Relaxed structures: Ba3Zr2PbO9

Biaxial strain was applied to Ba3Zr2PbO9 in the (0001) plane. Positive strain is tensile. Indices refer to the conventional cell of the ordered crystal (P-3m1). On the cubic axes of the simpler crystal in which Zr and Pb aren't told apart, (0001) is of the type {111}. The atoms and the rest of the lattice relaxed, so that the only stress is the imposed one.

Ba3Zr2PbO9 (P-3m1), -0.75% biaxial strain in the (0001) plane, relaxed in r2SCAN:
{"group": "P-3m1", "cell": {"a": 5.935, "c": 7.368}, "sites": [["Ba", "1a", 0, 0, 0], ["Ba", "2d", "1/3", "2/3", 0.3354], ["O", "3e", 0, 0.5, 0], ["O", "6i", 0.1694, 0.3387, 0.6711], ["Pb", "1b", 0, 0, 0.5], ["Zr", "2d", "1/3", "2/3", 0.8367]]}

Ba3Zr2PbO9 (P-3m1), -0.75% biaxial strain in the (0001) plane, relaxed in PBEsol:
{"group": "P-3m1", "cell": {"a": 5.906, "c": 7.335}, "sites": [["Ba", "1a", 0, 0, 0], ["Ba", "2d", "1/3", "2/3", 0.3349], ["O", "3e", 0, 0.5, 0], ["O", "6i", 0.1697, 0.3393, 0.6718], ["Pb", "1b", 0, 0, 0.5], ["Zr", "2d", "1/3", "2/3", 0.8369]]}

Ba3Zr2PbO9 (P-3m1), -1.5% biaxial strain in the (0001) plane, relaxed in r2SCAN:
{"group": "P-3m1", "cell": {"a": 5.89, "c": 7.411}, "sites": [["Ba", "1a", 0, 0, 0], ["Ba", "2d", "1/3", "2/3", 0.3352], ["O", "3e", 0, 0.5, 0], ["O", "6i", 0.1692, 0.3383, 0.6713], ["Pb", "1b", 0, 0, 0.5], ["Zr", "2d", "1/3", "2/3", 0.8366]]}

Ba3Zr2PbO9 (P-3m1), -1.5% biaxial strain in the (0001) plane, relaxed in PBEsol:
{"group": "P-3m1", "cell": {"a": 5.861, "c": 7.381}, "sites": [["Ba", "1a", 0, 0, 0], ["Ba", "2d", "1/3", "2/3", 0.3347], ["O", "3e", 0, 0.5, 0], ["O", "6i", 0.1694, 0.3389, 0.672], ["Pb", "1b", 0, 0, 0.5], ["Zr", "2d", "1/3", "2/3", 0.8369]]}

Ba3Zr2PbO9 (P-3m1), -2.25% biaxial strain in the (0001) plane, relaxed in r2SCAN:
{"group": "P-3m1", "cell": {"a": 5.845, "c": 7.456}, "sites": [["Ba", "1a", 0, 0, 0], ["Ba", "2d", "1/3", "2/3", 0.3351], ["O", "3e", 0, 0.5, 0], ["O", "6i", 0.169, 0.338, 0.6715], ["Pb", "1b", 0, 0, 0.5], ["Zr", "2d", "1/3", "2/3", 0.8366]]}

Ba3Zr2PbO9 (P-3m1), -2.25% biaxial strain in the (0001) plane, relaxed in PBEsol:
{"group": "P-3m1", "cell": {"a": 5.817, "c": 7.429}, "sites": [["Ba", "1a", 0, 0, 0], ["Ba", "2d", "1/3", "2/3", 0.3344], ["O", "3e", 0, 0.5, 0], ["O", "6i", 0.1692, 0.3384, 0.6723], ["Pb", "1b", 0, 0, 0.5], ["Zr", "2d", "1/3", "2/3", 0.8368]]}

Ba3Zr2PbO9 (P-3m1), -2.25% biaxial strain in the (0001) plane, other dimensions held, relaxed in r2SCAN:
{"group": "P-3m1", "cell": {"a": 5.845, "c": 7.326}, "sites": [["Ba", "1a", 0, 0, 0], ["Ba", "2d", "1/3", "2/3", 0.3352], ["O", "3e", 0, 0.5, 0], ["O", "6i", 0.1691, 0.3381, 0.671], ["Pb", "1b", 0, 0, 0.5], ["Zr", "2d", "1/3", "2/3", 0.8364]]}

Ba3Zr2PbO9 (P-3m1), -2.25% biaxial strain in the (0001) plane, other dimensions held, relaxed in PBEsol:
{"group": "P-3m1", "cell": {"a": 5.817, "c": 7.291}, "sites": [["Ba", "1a", 0, 0, 0], ["Ba", "2d", "1/3", "2/3", 0.3348], ["O", "3e", 0, 0.5, 0], ["O", "6i", 0.1693, 0.3387, 0.6716], ["Pb", "1b", 0, 0, 0.5], ["Zr", "2d", "1/3", "2/3", 0.8367]]}
